Relaxed structures from a DFT study of Ga on Y's site in Y2O3 (Ia-3)

They can include metastable forms and reference structures, such as a clean host or a free molecule. Learned potentials proposed many of the starting structures, and made any amorphous part.

A periodic cell (GaO48Y31, charge -1, atomic moments summing to 0.7 μB), relaxed in HSE06:
80
Lattice="0 0 -10.6087 0 10.6087 0 10.6087 0 0" pbc="T T T"
Ga 10.497 10.509 -10.238
O 3.828 1.407 -9.562
O 6.807 3.924 -9.586
O 1.492 6.71 -9.545
O 9.126 9.246 -9.54
O 9.608 1.407 -9.254
O 1.04 3.832 -9.241
O 6.356 6.813 -9.246
O 4.237 9.148 -9.226
O 6.705 1.06 -9.135
O 3.946 4.292 -9.128
O 9.219 6.377 -9.127
O 1.3 9.61 -9.128
Y 5.314 2.664 -8.33
Y 10.6 7.948 -8.296
Y 2.988 0.03 -7.984
Y 2.305 5.303 -7.973
Y 7.601 5.31 -7.979
Y 8.276 0.004 -7.942
Y 0.009 2.651 -7.635
Y 5.287 7.964 -7.627
O 1.372 1.056 -6.813
O 9.223 4.258 -6.817
O 3.917 6.356 -6.802
O 6.667 9.562 -6.806
O 4.252 1.49 -6.71
O 6.352 3.824 -6.697
O 1.039 6.786 -6.701
O 9.532 9.114 -6.696
O 9.102 1.398 -6.382
O 1.478 3.918 -6.376
O 6.778 6.688 -6.373
O 3.805 9.233 -6.382
Y 5.281 -0.001 -5.315
Y 10.593 0.001 -5.316
Y 2.634 2.294 -5.314
Y 7.959 3.012 -5.3
Y 5.298 5.307 -5.316
Y 10.603 5.298 -5.314
Y 2.639 7.614 -5.323
Y 7.942 8.301 -5.309
O 1.454 9.227 -4.357
O 6.764 1.392 -4.3
O 3.802 3.931 -4.279
O 9.102 6.669 -4.293
O 1.012 1.481 -3.982
O 3.905 1.038 -3.852
O 9.572 3.831 -3.935
O 1.384 6.341 -3.859
O 4.262 6.806 -3.937
O 6.328 9.117 -3.949
O 6.678 4.264 -3.822
O 9.204 9.554 -3.841
Y 5.274 2.647 -3.018
Y 0.011 7.962 -3.028
Y 7.607 0.029 -2.676
Y 3.002 5.337 -2.657
Y 8.319 5.296 -2.655
Y 2.278 10.591 -2.633
Y 0.033 2.623 -2.299
Y 5.308 7.978 -2.309
O 9.097 1.236 -1.687
O 1.394 4.352 -1.476
O 6.7 6.371 -1.501
O 1.231 8.92 -1.533
O 3.967 9.59 -1.496
O 6.293 1.497 -1.392
O 4.275 3.858 -1.407
O 9.548 6.805 -1.408
O 1.68 1.517 -1.238
O 6.804 9.241 -1.053
O 9.137 3.965 -1.018
O 3.841 6.705 -1.047
Y 7.994 2.28 -0.065
Y 5.296 0.018 -0.019
Y 2.657 3.017 -0.041
Y 0.01 5.334 -0.024
Y 5.323 5.314 -0.018
Y 7.967 7.626 -0.032
Y 2.636 8.313 -0.038

A periodic cell (GaO48Y31, charge -2), relaxed in HSE06:
80
Lattice="0 0 -10.6087 0 10.6087 0 10.6087 0 0" pbc="T T T"
Y 5.311 0.006 -10.601
Y 0.008 5.312 -10.604
Y 5.31 5.311 -10.604
Y 7.965 7.618 -10.58
Y 2.643 8.305 -10.571
O 3.807 1.389 -9.552
O 6.778 3.928 -9.567
O 1.496 6.646 -9.565
O 8.939 9.116 -9.359
O 1.057 3.807 -9.221
O 6.344 6.778 -9.211
O 4.332 9.131 -9.211
O 6.647 1.046 -9.112
O 9.384 1.667 -9.115
O 3.935 4.274 -9.11
O 9.225 6.288 -9.12
O 1.499 9.379 -8.934
Y 5.301 2.649 -8.308
Y 10.581 7.978 -8.29
Y 8.303 0.037 -7.964
Y 2.301 5.302 -7.961
Y 7.611 5.289 -7.959
Y 3.003 10.593 -7.955
Y 10.593 2.653 -7.608
Y 5.333 7.974 -7.597
O 1.389 1.058 -6.801
O 9.224 4.275 -6.769
O 3.935 6.35 -6.797
O 6.693 9.582 -6.766
O 4.275 1.5 -6.672
O 6.349 3.813 -6.674
O 1.041 6.778 -6.682
O 9.58 9.125 -6.63
O 9.13 1.398 -6.279
O 1.499 3.936 -6.335
O 6.807 6.686 -6.337
O 3.841 9.224 -6.333
Y 0.006 0.008 -5.299
Y 5.31 0.005 -5.296
Y 2.648 2.301 -5.307
Y 7.973 3.012 -5.276
Y 0.004 5.311 -5.299
Y 5.31 5.31 -5.298
Y 2.649 7.611 -5.321
Y 7.972 8.322 -5.292
O 6.778 1.398 -4.263
O 3.812 3.936 -4.258
O 9.118 6.687 -4.261
O 1.489 9.226 -4.322
O 1.044 1.496 -3.962
O 9.581 3.842 -3.916
O 4.272 6.808 -3.923
O 6.348 9.119 -3.921
O 3.927 1.042 -3.83
O 6.686 4.272 -3.801
O 1.397 6.344 -3.832
O 9.232 9.565 -3.795
Y 5.288 2.649 -2.998
Y 0.029 7.965 -2.992
Y 7.617 0.028 -2.643
Y 3.012 5.335 -2.635
Y 8.321 5.317 -2.638
Y 2.318 10.58 -2.63
Y 0.037 2.645 -2.306
Y 5.316 7.973 -2.287
O 9.119 1.246 -1.663
O 1.397 4.33 -1.479
O 6.687 6.348 -1.49
O 1.251 8.938 -1.495
O 3.98 9.582 -1.483
O 6.29 1.491 -1.383
O 4.275 3.841 -1.385
O 9.563 6.813 -1.378
O 1.667 1.496 -1.226
O 9.124 3.978 -1.029
O 3.842 6.694 -1.026
O 6.814 9.232 -1.044
Ga 10.602 0.008 -0.002
Y 7.977 2.32 -0.026
Y 2.653 3.002 -0.016

A periodic cell (GaO48Y31, charge +1, atomic moments summing to 0.9 μB), relaxed in HSE06:
80
Lattice="0 0 -10.6087 0 10.6087 0 10.6087 0 0" pbc="T T T"
Y 7.983 2.266 -10.588
Y 2.632 2.988 -10.577
Y 0.003 5.297 -10.604
O 9.192 9.309 -9.682
O 3.85 1.391 -9.566
O 6.82 3.915 -9.561
O 1.494 6.737 -9.555
O 1.261 9.753 -9.44
O 9.7 1.409 -9.293
O 1.046 3.849 -9.21
O 6.351 6.811 -9.229
O 4.206 9.125 -9.208
O 6.722 1.042 -9.118
O 3.927 4.266 -9.109
O 9.229 6.393 -9.118
Y 10.582 7.969 -8.374
Y 5.329 2.668 -8.305
Y 3.039 0.06 -7.956
Y 7.616 5.314 -7.952
Y 8.353 10.594 -7.985
Y 2.309 5.323 -7.938
Y 0.031 2.635 -7.618
Y 5.301 7.954 -7.596
O 1.394 0.99 -6.797
O 9.24 4.249 -6.81
O 3.918 6.364 -6.773
O 6.699 9.565 -6.806
O 4.257 1.482 -6.695
O 6.358 3.819 -6.684
O 1.036 6.823 -6.693
O 9.593 9.121 -6.721
O 9.144 1.373 -6.374
O 1.498 3.908 -6.343
O 6.795 6.686 -6.345
O 3.792 9.246 -6.345
Y 2.659 2.301 -5.282
Y 7.968 2.989 -5.312
Y 0.003 5.297 -5.306
Y 5.304 5.301 -5.299
Y 2.642 7.621 -5.278
Y 7.96 8.306 -5.323
Y 0.006 10.601 -5.285
Y 5.317 10.604 -5.292
O 3.823 3.907 -4.255
O 6.813 1.368 -4.246
O 9.127 6.694 -4.244
O 1.487 9.226 -4.109
O 1.048 1.49 -3.892
O 9.567 3.799 -3.913
O 4.247 6.783 -3.918
O 6.359 9.109 -3.925
O 3.917 1.04 -3.783
O 6.692 4.251 -3.816
O 1.366 6.353 -3.795
O 9.229 9.553 -3.828
Y 5.323 2.648 -2.988
Y 10.551 7.929 -2.987
Y 2.995 5.278 -2.654
Y 2.289 0.061 -2.586
Y 8.304 5.281 -2.648
Y 7.627 10.577 -2.634
Y 10.6 2.632 -2.257
Y 5.308 7.942 -2.318
O 1.379 4.231 -1.476
O 6.694 6.348 -1.493
O 3.894 9.553 -1.478
O 9.291 0.905 -1.383
O 6.394 1.48 -1.374
O 4.252 3.792 -1.369
O 9.571 6.773 -1.375
O 3.817 6.671 -1.053
O 0.918 9.236 -1.145
O 9.124 3.889 -1.033
O 6.766 9.22 -1.049
O 1.368 1.338 -0.914
Y 5.322 0.005 -0.001
Ga 10.503 0.135 0
Y 5.321 5.291 0
Y 7.964 7.638 -0.018
Y 2.73 8.275 -0.005

A periodic cell (GaO48Y31, charge +3, atomic moments summing to 0.8 μB), relaxed in DD-RSH-CAM:
80
Lattice="0 0 -10.6087 0 10.6087 0 10.6087 0 0" pbc="T T T"
Y 7.977 2.273 -10.592
Y 2.693 3.035 -10.557
Y 0.026 5.32 -10.587
Y 5.34 10.606 -10.593
Y 2.871 8.193 -10.466
Ga 0.356 0.376 -10.374
O 3.876 1.375 -9.581
O 6.86 3.89 -9.596
O 1.541 6.708 -9.51
O 1.333 9.665 -9.465
O 8.969 9.177 -9.435
O 9.785 1.354 -9.297
O 1.046 3.863 -9.21
O 6.315 6.721 -9.237
O 4.301 9.08 -9.184
O 6.742 1.041 -9.113
O 3.941 4.256 -9.087
O 9.236 6.461 -9.121
Y 5.346 2.649 -8.294
Y 0.056 7.948 -8.304
Y 7.634 5.295 -7.96
Y 3.051 0.03 -7.938
Y 2.342 5.301 -7.911
Y 8.299 0.062 -7.841
Y 0.072 2.666 -7.592
Y 5.319 7.9 -7.569
O 1.408 0.999 -6.826
O 9.257 4.254 -6.834
O 6.688 9.569 -6.798
O 4.298 1.426 -6.699
O 6.407 3.777 -6.689
O 3.926 6.328 -6.716
O 1.045 6.842 -6.674
O 9.606 9.17 -6.723
O 6.819 6.671 -6.368
O 9.206 1.394 -6.327
O 1.533 3.915 -6.331
O 3.758 9.22 -6.317
Y 7.95 8.298 -5.363
Y 0.029 0.014 -5.281
Y 2.718 2.319 -5.324
Y 7.984 2.978 -5.302
Y 0.013 5.284 -5.333
Y 5.343 5.27 -5.295
Y 5.314 10.573 -5.301
Y 2.672 7.583 -5.242
O 6.831 1.337 -4.283
O 3.892 3.887 -4.272
O 9.108 6.67 -4.291
O 1.489 9.218 -3.971
O 1.148 1.544 -3.919
O 9.604 3.81 -3.93
O 4.273 6.716 -3.909
O 6.323 9.06 -3.931
O 9.207 9.53 -3.924
O 3.955 1.014 -3.779
O 6.722 4.206 -3.794
O 1.365 6.311 -3.794
Y 10.471 7.875 -3.113
Y 5.373 2.622 -2.994
Y 2.387 0.117 -2.679
Y 8.312 5.249 -2.667
Y 3.036 5.255 -2.661
Y 7.59 10.486 -2.687
Y 0.082 2.743 -2.332
Y 5.274 7.898 -2.318
O 9.276 1.019 -1.6
O 6.697 6.303 -1.53
O 6.457 1.41 -1.38
O 4.289 3.746 -1.377
O 1.414 4.263 -1.443
O 9.611 6.846 -1.383
O 3.745 9.478 -1.415
O 9.816 10.352 -1.152
O 9.184 3.895 -1.035
O 3.877 6.642 -1.016
O 6.7 9.174 -1.039
O 1.422 1.359 -0.945
Y 7.881 7.537 -0.065
Y 5.341 5.233 -0.01

A periodic cell (GaO48Y31, charge +2), relaxed in DD-RSH-CAM:
80
Lattice="0 0 -10.6087 0 10.6087 0 10.6087 0 0" pbc="T T T"
Y 5.338 0.005 -10.595
Y 0.025 5.314 -10.581
Y 7.954 7.624 -10.583
Y 2.686 3.022 -10.543
Y 2.854 8.2 -10.45
Ga 0.215 0.246 -10.397
O 3.874 1.375 -9.565
O 6.859 3.882 -9.594
O 1.526 6.709 -9.518
O 1.324 9.66 -9.469
O 9.742 1.378 -9.392
O 9.025 9.113 -9.422
O 6.737 1.032 -9.167
O 1.066 3.863 -9.208
O 6.321 6.727 -9.218
O 4.299 9.083 -9.171
O 3.947 4.255 -9.077
O 9.24 6.314 -9.126
Y 5.354 2.638 -8.299
Y 10.569 7.965 -8.343
Y 7.632 5.277 -7.954
Y 8.333 10.554 -7.978
Y 3.045 0.026 -7.938
Y 2.326 5.319 -7.912
Y 0.057 2.653 -7.618
Y 5.326 7.896 -7.558
O 1.405 1.002 -6.835
O 9.261 4.234 -6.82
O 6.689 9.554 -6.813
O 4.29 1.428 -6.699
O 6.405 3.767 -6.683
O 3.925 6.326 -6.706
O 1.04 6.835 -6.661
O 9.628 9.151 -6.678
O 9.205 1.382 -6.413
O 1.522 3.912 -6.332
O 6.825 6.663 -6.344
O 3.761 9.227 -6.311
Y 7.952 8.307 -5.359
Y 0.002 0.018 -5.303
Y 2.708 2.32 -5.322
Y 7.999 2.962 -5.314
Y 0.015 5.289 -5.332
Y 5.346 5.271 -5.282
Y 5.324 10.581 -5.31
Y 2.66 7.588 -5.243
O 6.834 1.336 -4.285
O 3.886 3.887 -4.262
O 9.106 6.673 -4.284
O 1.466 9.225 -3.96
O 1.15 1.552 -3.917
O 9.611 3.815 -3.929
O 4.275 6.719 -3.9
O 6.315 9.067 -3.93
O 9.194 9.539 -3.931
O 3.956 1.015 -3.771
O 6.73 4.201 -3.785
O 1.365 6.314 -3.774
Y 10.457 7.894 -3.109
Y 5.377 2.627 -2.992
Y 2.37 0.126 -2.659
Y 7.585 10.48 -2.684
Y 3.046 5.261 -2.645
Y 8.31 5.272 -2.648
Y 0.099 2.755 -2.331
Y 5.292 7.899 -2.295
O 9.28 1.063 -1.739
O 6.701 6.311 -1.518
O 6.457 1.415 -1.384
O 4.296 3.746 -1.369
O 1.436 4.26 -1.427
O 9.627 6.863 -1.37
O 3.742 9.485 -1.403
O 9.812 10.385 -1.333
O 9.188 3.9 -1.049
O 3.878 6.647 -1.003
O 6.696 9.191 -1.032
O 1.389 1.329 -0.918
Y 7.982 2.284 -0.002
Y 5.359 5.254 -0.001

A periodic cell (GaO48Y31), relaxed in DD-RSH-CAM:
80
Lattice="0 0 -10.6087 0 10.6087 0 10.6087 0 0" pbc="T T T"
Y 8.005 2.239 -10.585
Y 2.636 2.984 -10.576
Y 0.002 5.305 -10.6
Y 5.307 5.305 -10.605
Y 5.308 10.607 -10.602
O 9.23 9.275 -9.678
O 3.861 1.388 -9.573
O 6.832 3.925 -9.575
O 1.492 6.713 -9.577
O 9.693 1.373 -9.272
O 1.033 3.857 -9.213
O 6.332 6.833 -9.236
O 4.195 9.133 -9.218
O 1.332 9.695 -9.234
O 6.714 1.025 -9.108
O 3.924 4.279 -9.093
O 9.225 6.416 -9.124
Y 0.021 8.008 -8.364
Y 5.329 2.663 -8.308
Y 2.985 0.024 -7.971
Y 7.611 5.332 -7.963
Y 8.371 10.59 -7.997
Y 2.298 5.329 -7.94
Y 0.029 2.632 -7.619
Y 5.277 7.966 -7.604
O 9.243 4.276 -6.829
O 3.915 6.348 -6.759
O 6.683 9.578 -6.827
O 1.392 1.029 -6.743
O 4.278 1.508 -6.683
O 6.353 3.834 -6.692
O 1.032 6.832 -6.68
O 9.586 9.121 -6.707
O 9.147 1.386 -6.4
O 1.512 3.924 -6.327
O 6.779 6.696 -6.343
O 3.779 9.24 -6.327
Y 5.306 0.001 -5.3
Y 2.666 2.296 -5.276
Y 7.972 2.999 -5.327
Y 0.001 5.306 -5.299
Y 5.309 5.303 -5.295
Y 2.644 7.61 -5.27
Y 7.95 8.314 -5.323
Y 0.005 10.608 -5.296
O 6.835 1.368 -4.274
O 3.839 3.913 -4.251
O 9.102 6.686 -4.273
O 1.482 9.224 -4.178
O 1.029 1.492 -3.89
O 9.582 3.779 -3.922
O 4.262 6.775 -3.908
O 6.331 9.097 -3.923
O 3.925 1.028 -3.774
O 6.699 4.258 -3.821
O 1.372 6.33 -3.772
O 9.221 9.578 -3.847
Y 5.335 2.639 -2.994
Y 10.585 7.975 -2.979
Y 8.316 5.281 -2.655
Y 2.242 0.021 -2.594
Y 3.002 5.276 -2.634
Y 7.624 10.58 -2.629
Y 5.282 7.948 -2.29
Y 10.593 2.607 -2.234
O 1.389 4.195 -1.458
O 6.685 6.332 -1.504
O 3.896 9.584 -1.477
O 9.276 0.922 -1.373
O 6.419 1.469 -1.381
O 4.279 3.776 -1.365
O 9.581 6.751 -1.385
O 0.912 9.239 -1.326
O 9.121 3.896 -1.02
O 3.779 6.684 -1.025
O 6.755 9.217 -1.025
O 1.372 1.333 -0.904
Ga 10.607 0.001 0
Y 7.977 7.623 -0.02
Y 2.602 8.369 -0.013

A periodic cell (GaO48Y31, charge -1, atomic moments summing to 0.7 μB), relaxed in DD-RSH-CAM:
80
Lattice="0 0 -10.6087 0 10.6087 0 10.6087 0 0" pbc="T T T"
Ga 10.567 10.543 -10.203
O 3.877 1.414 -9.584
O 6.841 3.933 -9.587
O 9.206 9.249 -9.575
O 1.53 6.692 -9.536
O 6.715 1.04 -9.17
O 9.624 1.377 -9.244
O 1.025 3.801 -9.223
O 6.351 6.843 -9.234
O 4.276 9.19 -9.234
O 1.351 9.617 -9.159
O 3.946 4.293 -9.091
O 9.227 6.401 -9.093
Y 5.332 2.669 -8.335
Y 0.013 7.944 -8.298
Y 3.01 0.046 -8.002
Y 7.59 5.334 -7.963
Y 8.276 10.593 -7.965
Y 2.293 5.286 -7.949
Y 10.595 2.648 -7.622
Y 5.267 7.971 -7.626
O 1.367 1.039 -6.84
O 9.204 4.271 -6.83
O 3.903 6.338 -6.8
O 6.66 9.576 -6.832
O 4.261 1.525 -6.709
O 6.326 3.862 -6.689
O 1.016 6.765 -6.693
O 9.52 9.083 -6.705
O 9.059 1.385 -6.396
O 3.762 9.234 -6.414
O 1.423 3.903 -6.34
O 6.722 6.698 -6.339
Y 5.266 0.004 -5.327
Y 2.616 2.281 -5.31
Y 7.934 3.015 -5.3
Y 5.277 5.317 -5.303
Y 10.578 5.294 -5.314
Y 2.617 7.609 -5.323
Y 7.92 8.302 -5.31
Y 10.58 10.596 -5.324
O 1.409 9.211 -4.35
O 6.712 1.398 -4.31
O 3.761 3.928 -4.274
O 9.06 6.67 -4.287
O 1.002 1.433 -3.965
O 3.897 1.014 -3.889
O 9.571 3.816 -3.93
O 1.372 6.318 -3.883
O 4.247 6.832 -3.922
O 6.309 9.124 -3.946
O 9.194 9.578 -3.877
O 6.67 4.271 -3.801
Y 5.251 2.654 -3.018
Y 0 7.957 -3.033
Y 7.594 0.037 -2.694
Y 2.993 5.345 -2.643
Y 8.324 5.288 -2.642
Y 2.279 10.574 -2.641
Y 0.044 2.611 -2.293
Y 5.321 7.976 -2.304
O 9.067 1.248 -1.733
O 1.285 8.856 -1.568
O 6.709 6.354 -1.494
O 3.973 9.597 -1.519
O 6.29 1.536 -1.393
O 4.293 3.897 -1.393
O 1.4 4.348 -1.44
O 9.567 6.796 -1.383
O 1.754 1.55 -1.26
O 9.185 3.942 -1.002
O 3.885 6.703 -1.02
O 6.836 9.243 -1.047
Y 8.001 2.273 -0.077
Y 5.305 0.027 -0.031
Y 2.677 3.032 -0.032
Y 0.015 5.32 -0.001
Y 5.333 5.325 -0.006
Y 7.987 7.639 -0.023
Y 2.665 8.307 -0.043

A periodic cell (GaO48Y31, charge -2), relaxed in DD-RSH-CAM:
80
Lattice="0 0 -10.6087 0 10.6087 0 10.6087 0 0" pbc="T T T"
Ga 0.003 0.011 -10.601
Y 5.311 0.008 -10.602
Y 7.97 2.316 -10.607
Y 0.005 5.312 -10.606
Y 5.311 5.309 -10.606
Y 7.969 7.608 -10.569
Y 2.657 8.303 -10.589
O 3.788 1.382 -9.58
O 6.758 3.921 -9.568
O 1.514 6.645 -9.593
O 8.967 9.081 -9.347
O 1.028 3.789 -9.231
O 6.336 6.757 -9.211
O 4.341 9.13 -9.218
O 6.647 1.018 -9.092
O 9.379 1.636 -9.075
O 3.925 4.281 -9.106
O 9.229 6.277 -9.106
O 1.538 9.364 -8.947
Y 5.29 2.645 -8.315
Y 10.605 7.967 -8.291
Y 8.304 0.014 -7.952
Y 2.294 5.29 -7.968
Y 7.607 5.282 -7.954
Y 3.017 10.584 -7.958
Y 10.584 2.647 -7.594
Y 5.343 7.97 -7.598
O 1.381 1.031 -6.817
O 3.936 6.338 -6.812
O 4.28 1.511 -6.682
O 6.335 3.803 -6.674
O 9.214 4.278 -6.741
O 1.039 6.755 -6.69
O 6.698 9.582 -6.733
O 9.599 9.112 -6.635
O 9.123 1.391 -6.271
O 1.506 3.926 -6.33
O 6.82 6.681 -6.324
O 3.875 9.216 -6.33
Y 0.005 0.006 -5.298
Y 5.309 0.008 -5.298
Y 2.641 2.296 -5.316
Y 7.966 3.012 -5.269
Y 0.004 5.309 -5.302
Y 5.306 5.309 -5.304
Y 2.655 7.609 -5.332
Y 7.975 8.325 -5.281
O 6.758 1.401 -4.271
O 3.8 3.938 -4.273
O 9.119 6.692 -4.271
O 1.507 9.231 -4.332
O 1.016 1.515 -3.961
O 9.579 3.872 -3.912
O 1.399 6.337 -3.859
O 4.285 6.822 -3.931
O 6.339 9.125 -3.916
O 3.92 1.042 -3.848
O 6.679 4.287 -3.791
O 9.237 9.586 -3.775
Y 5.281 2.658 -3.001
Y 0.043 7.968 -3.003
Y 7.607 0.042 -2.638
Y 3.01 5.344 -2.643
Y 8.323 5.327 -2.635
Y 2.316 10.605 -2.638
Y 0.011 2.652 -2.304
Y 5.325 7.979 -2.285
O 9.086 1.247 -1.623
O 1.388 4.338 -1.49
O 6.692 6.341 -1.492
O 1.27 8.96 -1.529
O 3.973 9.602 -1.493
O 6.279 1.51 -1.378
O 4.277 3.874 -1.395
O 9.585 6.832 -1.374
O 1.639 1.533 -1.233
O 9.11 3.97 -1.01
O 3.875 6.698 -1.028
O 6.832 9.238 -1.024
Y 2.647 3.017 -0.029

A periodic cell (GaO48Y31, charge +1, atomic moments summing to 0.9 μB), relaxed in DD-RSH-CAM:
80
Lattice="0 0 -10.6087 0 10.6087 0 10.6087 0 0" pbc="T T T"
Y 7.961 2.272 -10.591
Y 2.629 2.997 -10.574
Y 10.608 5.317 -10.608
O 3.875 1.393 -9.575
O 6.821 3.924 -9.573
O 1.479 6.754 -9.551
O 9.186 9.275 -9.641
O 1.189 9.83 -9.421
O 9.658 1.385 -9.289
O 1.026 3.887 -9.213
O 6.317 6.827 -9.232
O 4.144 9.104 -9.212
O 6.702 1.026 -9.113
O 3.925 4.284 -9.094
O 9.214 6.413 -9.102
Y 10.553 7.948 -8.355
Y 5.335 2.669 -8.311
Y 8.343 10.584 -7.983
Y 3.096 0.071 -7.927
Y 2.302 5.336 -7.935
Y 7.607 5.317 -7.949
Y 0.034 2.646 -7.627
Y 5.285 7.943 -7.589
O 1.402 0.992 -6.847
O 9.24 4.273 -6.831
O 6.685 9.559 -6.813
O 4.294 1.446 -6.687
O 6.366 3.797 -6.688
O 3.919 6.343 -6.733
O 1.03 6.835 -6.678
O 9.598 9.121 -6.706
O 9.184 1.384 -6.391
O 1.519 3.913 -6.333
O 6.806 6.682 -6.336
O 3.785 9.231 -6.319
Y 2.673 2.296 -5.28
Y 7.984 2.985 -5.317
Y 0.011 5.302 -5.301
Y 5.318 5.284 -5.295
Y 2.648 7.602 -5.257
Y 7.973 8.3 -5.323
Y 0.017 10.608 -5.298
Y 5.318 10.583 -5.274
O 6.838 1.359 -4.27
O 3.853 3.894 -4.27
O 9.171 6.698 -4.255
O 1.502 9.228 -4.134
O 1.042 1.516 -3.915
O 9.579 3.795 -3.924
O 4.275 6.731 -3.911
O 6.359 9.08 -3.922
O 3.925 1.027 -3.77
O 6.702 4.239 -3.809
O 1.381 6.329 -3.768
O 9.232 9.578 -3.84
Y 5.336 2.631 -2.994
Y 10.584 7.958 -2.97
Y 3.01 5.263 -2.655
Y 8.313 5.288 -2.656
Y 2.26 0.046 -2.574
Y 7.625 10.568 -2.638
Y 10.6 2.653 -2.257
Y 5.304 7.927 -2.319
O 6.684 6.327 -1.505
O 3.913 9.56 -1.496
O 9.266 0.941 -1.368
O 6.41 1.442 -1.381
O 4.272 3.765 -1.371
O 1.383 4.253 -1.446
O 9.569 6.785 -1.38
O 0.961 9.25 -1.163
O 9.117 3.911 -1.022
O 3.796 6.671 -1.048
O 6.743 9.211 -1.039
O 1.356 1.38 -0.949
Y 2.693 8.277 -0.056
Ga 10.455 0.169 -0.025
Y 5.313 5.293 -0.003
Y 7.956 7.638 -0.015
Y 5.311 10.603 -0.012

A periodic cell (GaO48Y31, charge -1, atomic moments summing to 0.8 μB), relaxed in r2SCAN:
80
Lattice="0 0 -10.6087 0 10.6087 0 10.6087 0 0" pbc="T T T"
Y 2.623 2.982 -10.582
Y 5.289 5.287 -10.604
Y 10.593 5.299 -10.595
Y 7.94 7.62 -10.589
Y 5.292 10.601 -10.6
O 3.79 1.37 -9.554
O 6.771 3.914 -9.57
O 1.474 6.699 -9.559
O 9.002 9.146 -9.448
O 9.462 1.597 -9.15
O 1.038 3.825 -9.208
O 6.319 6.779 -9.221
O 4.229 9.105 -9.22
O 1.343 9.617 -9.19
O 6.645 1.018 -9.114
O 3.906 4.255 -9.102
O 9.221 6.317 -9.104
Y 5.298 2.637 -8.307
Y 10.571 7.996 -8.321
Y 2.964 0.005 -7.96
Y 8.315 0.016 -7.986
Y 7.598 5.282 -7.96
Y 2.287 5.316 -7.947
Y 10.578 2.648 -7.605
Y 5.295 7.959 -7.607
O 1.364 1.039 -6.784
O 9.21 4.27 -6.77
O 3.914 6.347 -6.785
O 6.669 9.567 -6.789
O 4.24 1.49 -6.682
O 6.331 3.798 -6.674
O 1.025 6.809 -6.677
O 9.579 9.125 -6.653
O 9.116 1.382 -6.293
O 1.489 3.941 -6.327
O 6.787 6.676 -6.345
O 3.786 9.228 -6.347
Y 10.589 0.008 -5.283
Y 2.634 2.305 -5.299
Y 7.951 2.992 -5.284
Y 5.294 5.299 -5.299
Y 10.591 5.312 -5.296
Y 2.63 7.614 -5.294
Y 7.948 8.308 -5.308
Y 5.289 10.604 -5.306
O 6.763 1.377 -4.266
O 3.8 3.921 -4.254
O 9.097 6.686 -4.249
O 1.479 9.228 -4.24
O 1.044 1.498 -3.906
O 9.556 3.826 -3.912
O 4.241 6.784 -3.921
O 6.32 9.097 -3.936
O 3.906 1.037 -3.808
O 6.668 4.258 -3.797
O 1.358 6.349 -3.794
O 9.209 9.554 -3.805
Y 5.287 2.637 -2.985
Y 10.581 7.966 -2.974
Y 2.29 0 -2.639
Y 7.596 0.004 -2.64
Y 2.973 5.293 -2.64
Y 8.291 5.305 -2.634
Y 10.575 2.632 -2.291
Y 5.29 7.947 -2.306
O 9.133 1.16 -1.62
O 1.373 4.246 -1.467
O 6.655 6.332 -1.494
O 3.908 9.556 -1.491
O 6.288 1.468 -1.374
O 4.233 3.797 -1.369
O 9.553 6.802 -1.363
O 1.038 9.124 -1.364
O 1.457 1.325 -0.992
O 9.102 3.952 -1.019
O 3.794 6.67 -1.04
O 6.766 9.216 -1.043
Ga 0.223 10.534 -0.069
Y 7.98 2.274 -0.001
Y 2.636 8.294 -0.003
